Relaxed structures: Hf4CuSi

One point defect at a time was put into Hf4CuSi: Si vacancy; Hf vacancy; O interstitial. The perfect cell has 24 atoms. Its lattice was held, and the atoms relaxed.

Hf4CuSi (P4/mcc), relaxed in r2SCAN:
{"group": "P4/mcc", "cell": {"a": 6.554, "c": 5.175}, "sites": [["Cu", "2a", 0, 0, 0.25], ["Hf", "8m", 0.1565, 0.3436, 0], ["Si", "2c", 0.5, 0.5, 0.25]]}

Hf4CuSi (P4/mcc), relaxed in PBEsol:
{"group": "P4/mcc", "cell": {"a": 6.525, "c": 5.099}, "sites": [["Cu", "2a", 0, 0, 0.25], ["Hf", "8m", 0.156, 0.3441, 0], ["Si", "2c", 0.5, 0.5, 0.25]]}

A neutral Si vacancy in Hf4CuSi (P4/mcc), 24-atom cell, relaxed in r2SCAN:
{"group": "I422", "cell": {"a": 9.269, "c": 10.35}, "sites": [["Cu", "4c", 0, 0.5, 0], ["Cu", "4d", 0, 0.5, 0.25], ["Hf", "16k", 0.0902, 0.2485, 0.8717], ["Hf", "16k", 0.0965, 0.2512, 0.3757], ["Si", "2b", 0, 0, 0.5], ["Si", "4e", 0, 0, 0.2546]]}

A neutral Si vacancy in Hf4CuSi (P4/mcc), 24-atom cell, relaxed in PBEsol:
{"group": "I422", "cell": {"a": 9.228, "c": 10.198}, "sites": [["Cu", "4c", 0, 0.5, 0], ["Cu", "4d", 0, 0.5, 0.25], ["Hf", "16k", 0.0918, 0.2484, 0.8726], ["Hf", "16k", 0.0959, 0.251, 0.3752], ["Si", "2b", 0, 0, 0.5], ["Si", "4e", 0, 0, 0.253]]}

A neutral Hf vacancy in Hf4CuSi (P4/mcc), 24-atom cell, relaxed in r2SCAN:
23
Lattice="6.5539 0 5.1748 0 6.5539 5.1748 0 -6.5539 5.1748" pbc="T T T"
Cu 0.001 -0.055 3.897
Hf 2.226 -1.003 5.175
Hf 4.247 1.01 5.175
Hf 1.051 2.267 5.175
Cu 6.543 0.111 6.396
Si 3.212 -3.237 6.45
Cu 0.001 -0.055 6.453
Si 3.327 3.261 6.466
Hf 1.029 4.371 7.649
Hf 2.18 -5.487 7.677
Hf 4.337 -1.031 7.811
Hf 2.18 1.067 7.847
Hf 1.029 -2.183 7.875
Hf 5.482 2.24 7.884
Si 3.327 -3.293 9.058
Si 3.212 3.317 9.075
Hf 5.783 -2.642 10.35
Hf 2.304 -1.061 10.35
Hf 4.324 1.03 10.35
Hf 5.465 4.352 10.35
Hf 5.482 2.24 12.815
Hf 4.337 -1.031 12.888
Cu 6.543 0.111 14.304

A neutral Hf vacancy in Hf4CuSi (P4/mcc), 24-atom cell, relaxed in PBEsol:
23
Lattice="6.5251 0 5.0992 0 6.5251 5.0992 0 -6.5251 5.0992" pbc="T T T"
Hf 2.221 -0.994 5.099
Hf 4.229 1.004 5.099
Hf 1.048 2.255 5.099
Cu 6.515 0.102 6.312
Si 3.195 -3.225 6.359
Si 3.312 3.251 6.373
Hf 1.02 4.35 7.539
Hf 2.177 -5.472 7.575
Hf 4.316 -1.018 7.696
Hf 2.177 1.053 7.723
Hf 1.02 -2.175 7.759
Hf 5.465 2.228 7.763
Si 3.312 -3.274 8.925
Cu 6.521 -0.049 8.941
Si 3.195 3.3 8.938
Hf 5.774 -2.639 10.198
Hf 2.283 -1.046 10.199
Hf 4.297 1.032 10.198
Hf 5.44 4.331 10.198
Cu 6.521 -0.049 11.456
Hf 5.465 2.228 12.634
Hf 4.316 -1.018 12.701
Cu 6.515 0.102 14.085

A neutral O interstitial in Hf4CuSi (P4/mcc), 24-atom cell, relaxed in r2SCAN:
25
Lattice="6.5539 0 5.1748 0 6.5539 5.1748 0 -6.5539 5.1748" pbc="T T T"
Hf 2.169 1.057 2.565
Hf 1.037 -4.31 5.147
Hf 2.228 -1.028 5.148
Hf 4.301 1.017 5.051
Hf 1.037 2.244 5.157
Si 3.238 -3.203 6.431
Cu 0.06 -0.027 6.427
Cu 6.508 0.021 6.423
Si 3.272 3.231 6.419
Hf 5.61 -4.147 7.739
Hf 0.965 -2.26 7.739
Hf 4.301 -0.997 7.739
Hf 2.234 1.035 7.739
Hf 5.522 2.212 7.739
Hf 1.076 4.373 7.739
Hf 4.301 5.359 7.739
Si 3.238 -3.203 9.048
Cu 0.06 -0.027 9.052
Cu 6.508 0.021 9.056
Si 3.272 3.231 9.06
Hf 5.523 -2.26 10.322
Hf 2.228 -1.028 10.331
Hf 5.523 4.294 10.332
Hf 4.301 1.017 10.427
O 4.307 0.824 12.914

A neutral O interstitial in Hf4CuSi (P4/mcc), 24-atom cell, relaxed in PBEsol:
25
Lattice="6.5251 0 5.0992 0 6.5251 5.0992 0 -6.5251 5.0992" pbc="T T T"
Hf 2.149 1.053 2.527
Hf 4.275 1.012 4.971
Hf 1.028 -4.29 5.07
Hf 2.224 -1.021 5.071
Hf 1.028 2.236 5.083
Si 3.225 -3.189 6.342
Cu 0.053 -0.025 6.335
Cu 6.481 0.02 6.329
Si 3.261 3.212 6.327
Hf 5.595 -4.127 7.626
Hf 0.956 -2.254 7.626
Hf 4.287 -0.99 7.626
Hf 2.229 1.019 7.626
Hf 5.497 2.206 7.626
Hf 1.08 4.355 7.626
Hf 4.278 5.338 7.626
Si 3.225 -3.189 8.911
Cu 0.053 -0.025 8.917
Cu 6.481 0.02 8.924
Si 3.261 3.212 8.926
Hf 5.505 -2.251 10.172
Hf 2.224 -1.021 10.182
Hf 5.505 4.274 10.18
Hf 4.275 1.012 10.281
O 4.279 0.83 12.726
